Relaxed structures: HfTa5C6

In HfTa5C6, one C atom in 24 (site 3 of 4) was replaced by B, Si or Cl. All runs used one cell of 48 atoms, in which the atoms and the lattice relaxed.

HfTa5C6 (P4/mmm), relaxed in SOGGA (VASP):
{"group": "P4/mmm", "cell": {"a": 3.153, "c": 13.365}, "sites": [["C", "1b", 0, 0, 0.5], ["C", "1c", 0.5, 0.5, 0], ["C", "2g", 0, 0, 0.1662], ["C", "2h", 0.5, 0.5, 0.3304], ["Hf", "1d", 0.5, 0.5, 0.5], ["Ta", "1a", 0, 0, 0], ["Ta", "2g", 0, 0, 0.3323], ["Ta", "2h", 0.5, 0.5, 0.1649]]}

HfTa5C6 (P4/mmm), relaxed in HSE06 (our DFT code):
{"group": "P4/mmm", "cell": {"a": 3.167, "c": 13.42}, "sites": [["C", "1b", 0, 0, 0.5], ["C", "1c", 0.5, 0.5, 0], ["C", "2g", 0, 0, 0.166], ["C", "2h", 0.5, 0.5, 0.3298], ["Hf", "1d", 0.5, 0.5, 0.5], ["Ta", "1a", 0, 0, 0], ["Ta", "2g", 0, 0, 0.3317], ["Ta", "2h", 0.5, 0.5, 0.1647]]}

B substituting for C (site 3 of 4) in HfTa5C6 (P4/mmm), 1 in 24, relaxed in r2SCAN (our DFT code):
{"group": "I4/mmm", "cell": {"a": 6.356, "c": 26.954}, "sites": [["B", "2a", 0, 0, 0], ["C", "2b", 0, 0, 0.5], ["C", "4c", 0, 0.5, 0], ["C", "4e", 0, 0, 0.1674], ["C", "4e", 0, 0, 0.3329], ["C", "8f", 0.25, 0.25, 0.25], ["C", "8g", 0, 0.5, 0.1669], ["C", "16m", 0.2494, 0.2494, 0.4147], ["Hf", "8h", 0.248, 0.248, 0.5], ["Ta", "4d", 0, 0.5, 0.25], ["Ta", "4e", 0, 0, 0.0838], ["Ta", "4e", 0, 0, 0.2505], ["Ta", "4e", 0, 0, 0.4152], ["Ta", "8g", 0, 0.5, 0.084], ["Ta", "16m", 0.2488, 0.2488, 0.1678]]}

B substituting for C (site 3 of 4) in HfTa5C6 (P4/mmm), 1 in 24, relaxed in PBEsol (our DFT code):
{"group": "I4/mmm", "cell": {"a": 6.322, "c": 26.811}, "sites": [["B", "2a", 0, 0, 0], ["C", "2b", 0, 0, 0.5], ["C", "4c", 0, 0.5, 0], ["C", "4e", 0, 0, 0.1674], ["C", "4e", 0, 0, 0.3329], ["C", "8f", 0.25, 0.25, 0.25], ["C", "8g", 0, 0.5, 0.1669], ["C", "16m", 0.2495, 0.2495, 0.4149], ["Hf", "8h", 0.2478, 0.2478, 0.5], ["Ta", "4d", 0, 0.5, 0.25], ["Ta", "4e", 0, 0, 0.0843], ["Ta", "4e", 0, 0, 0.2503], ["Ta", "4e", 0, 0, 0.4153], ["Ta", "8g", 0, 0.5, 0.0839], ["Ta", "16m", 0.2493, 0.2493, 0.1677]]}

B substituting for C (site 3 of 4) in HfTa5C6 (P4/mmm), 1 in 24, relaxed in SOGGA (VASP):
{"group": "I4/mmm", "cell": {"a": 6.313, "c": 26.77}, "sites": [["B", "2a", 0, 0, 0], ["C", "2b", 0, 0, 0.5], ["C", "4c", 0, 0.5, 0], ["C", "4e", 0, 0, 0.1674], ["C", "4e", 0, 0, 0.3329], ["C", "8f", 0.25, 0.25, 0.25], ["C", "8g", 0, 0.5, 0.1669], ["C", "16m", 0.2495, 0.2495, 0.4149], ["Hf", "8h", 0.2477, 0.2477, 0.5], ["Ta", "4d", 0, 0.5, 0.25], ["Ta", "4e", 0, 0, 0.0842], ["Ta", "4e", 0, 0, 0.2503], ["Ta", "4e", 0, 0, 0.4154], ["Ta", "8g", 0, 0.5, 0.0839], ["Ta", "16m", 0.2494, 0.2494, 0.1676]]}

B substituting for C (site 3 of 4) in HfTa5C6 (P4/mmm), 1 in 24, relaxed in HSE06 (our DFT code):
{"group": "I4/mmm", "cell": {"a": 6.34, "c": 26.885}, "sites": [["B", "2a", 0, 0, 0], ["C", "2b", 0, 0, 0.5], ["C", "4c", 0, 0.5, 0], ["C", "4e", 0, 0, 0.1674], ["C", "4e", 0, 0, 0.3329], ["C", "8f", 0.25, 0.25, 0.25], ["C", "8g", 0, 0.5, 0.1669], ["C", "16m", 0.2494, 0.2494, 0.4146], ["Hf", "8h", 0.2479, 0.2479, 0.5], ["Ta", "4d", 0, 0.5, 0.25], ["Ta", "4e", 0, 0, 0.084], ["Ta", "4e", 0, 0, 0.2505], ["Ta", "4e", 0, 0, 0.4151], ["Ta", "8g", 0, 0.5, 0.0841], ["Ta", "16m", 0.2488, 0.2488, 0.1678]]}

Si substituting for C (site 3 of 4) in HfTa5C6 (P4/mmm), 1 in 24, relaxed in r2SCAN (our DFT code):
{"group": "I4/mmm", "cell": {"a": 6.39, "c": 27.111}, "sites": [["C", "2b", 0, 0, 0.5], ["C", "4c", 0, 0.5, 0], ["C", "4e", 0, 0, 0.1692], ["C", "4e", 0, 0, 0.3323], ["C", "8f", 0.25, 0.25, 0.25], ["C", "8g", 0, 0.5, 0.1674], ["C", "16m", 0.2489, 0.2489, 0.414], ["Hf", "8h", 0.2379, 0.2379, 0.5], ["Si", "2a", 0, 0, 0], ["Ta", "4d", 0, 0.5, 0.25], ["Ta", "4e", 0, 0, 0.0899], ["Ta", "4e", 0, 0, 0.25], ["Ta", "4e", 0, 0, 0.4134], ["Ta", "8g", 0, 0.5, 0.0852], ["Ta", "16m", 0.2492, 0.2492, 0.3318]]}

Si substituting for C (site 3 of 4) in HfTa5C6 (P4/mmm), 1 in 24, relaxed in PBEsol (our DFT code):
{"group": "I4/mmm", "cell": {"a": 6.356, "c": 26.96}, "sites": [["C", "2b", 0, 0, 0.5], ["C", "4c", 0, 0.5, 0], ["C", "4e", 0, 0, 0.1692], ["C", "4e", 0, 0, 0.3324], ["C", "8f", 0.25, 0.25, 0.25], ["C", "8g", 0, 0.5, 0.1673], ["C", "16m", 0.2492, 0.2492, 0.4143], ["Hf", "8h", 0.2376, 0.2376, 0.5], ["Si", "2a", 0, 0, 0], ["Ta", "4d", 0, 0.5, 0.25], ["Ta", "4e", 0, 0, 0.0901], ["Ta", "4e", 0, 0, 0.25], ["Ta", "4e", 0, 0, 0.4139], ["Ta", "8g", 0, 0.5, 0.0848], ["Ta", "16m", 0.2491, 0.2491, 0.3319]]}

Si substituting for C (site 3 of 4) in HfTa5C6 (P4/mmm), 1 in 24, relaxed in SOGGA (VASP):
{"group": "I4/mmm", "cell": {"a": 6.347, "c": 26.916}, "sites": [["C", "2b", 0, 0, 0.5], ["C", "4c", 0, 0.5, 0], ["C", "4e", 0, 0, 0.1692], ["C", "4e", 0, 0, 0.3325], ["C", "8f", 0.25, 0.25, 0.25], ["C", "8g", 0, 0.5, 0.1673], ["C", "16m", 0.2492, 0.2492, 0.4144], ["Hf", "8h", 0.2375, 0.2375, 0.5], ["Si", "2a", 0, 0, 0], ["Ta", "4d", 0, 0.5, 0.25], ["Ta", "4e", 0, 0, 0.09], ["Ta", "4e", 0, 0, 0.25], ["Ta", "4e", 0, 0, 0.414], ["Ta", "8g", 0, 0.5, 0.0847], ["Ta", "16m", 0.2492, 0.2492, 0.332]]}

Si substituting for C (site 3 of 4) in HfTa5C6 (P4/mmm), 1 in 24, relaxed in HSE06 (our DFT code):
{"group": "I4/mmm", "cell": {"a": 6.374, "c": 27.043}, "sites": [["C", "2b", 0, 0, 0.5], ["C", "4c", 0, 0.5, 0], ["C", "4e", 0, 0, 0.1692], ["C", "4e", 0, 0, 0.3323], ["C", "8f", 0.25, 0.25, 0.25], ["C", "8g", 0, 0.5, 0.1674], ["C", "16m", 0.249, 0.249, 0.414], ["Hf", "8h", 0.2379, 0.2379, 0.5], ["Si", "2a", 0, 0, 0], ["Ta", "4d", 0, 0.5, 0.25], ["Ta", "4e", 0, 0, 0.0899], ["Ta", "4e", 0, 0, 0.25], ["Ta", "4e", 0, 0, 0.4134], ["Ta", "8g", 0, 0.5, 0.0852], ["Ta", "16m", 0.2493, 0.2493, 0.3318]]}

Cl substituting for C (site 3 of 4) in HfTa5C6 (P4/mmm), 1 in 24, relaxed in r2SCAN (our DFT code):
{"group": "I4/mmm", "cell": {"a": 6.385, "c": 27.115}, "sites": [["C", "2b", 0, 0, 0.5], ["C", "4c", 0, 0.5, 0], ["C", "4e", 0, 0, 0.1699], ["C", "4e", 0, 0, 0.3319], ["C", "8f", 0.25, 0.25, 0.25], ["C", "8g", 0, 0.5, 0.1677], ["C", "16m", 0.2476, 0.2476, 0.085], ["Cl", "2a", 0, 0, 0], ["Hf", "8h", 0.2333, 0.2333, 0.5], ["Ta", "4d", 0, 0.5, 0.25], ["Ta", "4e", 0, 0, 0.0945], ["Ta", "4e", 0, 0, 0.2485], ["Ta", "4e", 0, 0, 0.4137], ["Ta", "8g", 0, 0.5, 0.0846], ["Ta", "16m", 0.2445, 0.2445, 0.3324]]}

Cl substituting for C (site 3 of 4) in HfTa5C6 (P4/mmm), 1 in 24, relaxed in PBEsol (our DFT code):
{"group": "I4/mmm", "cell": {"a": 6.35, "c": 26.956}, "sites": [["C", "2b", 0, 0, 0.5], ["C", "4c", 0, 0.5, 0], ["C", "4e", 0, 0, 0.1698], ["C", "4e", 0, 0, 0.3322], ["C", "8f", 0.25, 0.25, 0.25], ["C", "8g", 0, 0.5, 0.1676], ["C", "16m", 0.2479, 0.2479, 0.0849], ["Cl", "2a", 0, 0, 0], ["Hf", "8h", 0.2341, 0.2341, 0.5], ["Ta", "4d", 0, 0.5, 0.25], ["Ta", "4e", 0, 0, 0.0938], ["Ta", "4e", 0, 0, 0.249], ["Ta", "4e", 0, 0, 0.4142], ["Ta", "8g", 0, 0.5, 0.0843], ["Ta", "16m", 0.2458, 0.2458, 0.3324]]}

Cl substituting for C (site 3 of 4) in HfTa5C6 (P4/mmm), 1 in 24, relaxed in SOGGA (VASP):
{"group": "I4/mmm", "cell": {"a": 6.34, "c": 26.911}, "sites": [["C", "2b", 0, 0, 0.5], ["C", "4c", 0, 0.5, 0], ["C", "4e", 0, 0, 0.1698], ["C", "4e", 0, 0, 0.3322], ["C", "8f", 0.25, 0.25, 0.25], ["C", "8g", 0, 0.5, 0.1676], ["C", "16m", 0.248, 0.248, 0.0848], ["Cl", "2a", 0, 0, 0], ["Hf", "8h", 0.2343, 0.2343, 0.5], ["Ta", "4d", 0, 0.5, 0.25], ["Ta", "4e", 0, 0, 0.0936], ["Ta", "4e", 0, 0, 0.2491], ["Ta", "4e", 0, 0, 0.4144], ["Ta", "8g", 0, 0.5, 0.0842], ["Ta", "16m", 0.2462, 0.2462, 0.3325]]}

Cl substituting for C (site 3 of 4) in HfTa5C6 (P4/mmm), 1 in 24, relaxed in HSE06 (our DFT code):
{"group": "I4/mmm", "cell": {"a": 6.367, "c": 27.045}, "sites": [["C", "2b", 0, 0, 0.5], ["C", "4c", 0, 0.5, 0], ["C", "4e", 0, 0, 0.1699], ["C", "4e", 0, 0, 0.3317], ["C", "8f", 0.25, 0.25, 0.25], ["C", "8g", 0, 0.5, 0.1677], ["C", "16m", 0.2477, 0.2477, 0.085], ["Cl", "2a", 0, 0, 0], ["Hf", "8h", 0.2337, 0.2337, 0.5], ["Ta", "4d", 0, 0.5, 0.25], ["Ta", "4e", 0, 0, 0.0942], ["Ta", "4e", 0, 0, 0.2487], ["Ta", "4e", 0, 0, 0.4136], ["Ta", "8g", 0, 0.5, 0.0847], ["Ta", "16m", 0.2453, 0.2453, 0.3325]]}
